Relaxed structures: FeTe2

A uniaxial stress strained FeTe2 along [010]. Positive strain is tensile. The atoms and the rest of the lattice relaxed, so that the only stress is the imposed one.

FeTe2 (Pnnm), -3% uniaxial strain along [010], relaxed in PBE:
{"group": "Pnnm", "cell": {"a": 5.296, "b": 6.07, "c": 3.907}, "sites": [["Fe", "2a", 0, 0, 0], ["Te", "4g", 0.2289, 0.3625, 0]]}

FeTe2 (Pnnm), -3% uniaxial strain along [010], other dimensions held, relaxed in PBE:
{"group": "Pnnm", "cell": {"a": 5.259, "b": 6.07, "c": 3.894}, "sites": [["Fe", "2a", 0, 0, 0], ["Te", "4g", 0.2287, 0.3622, 0]]}
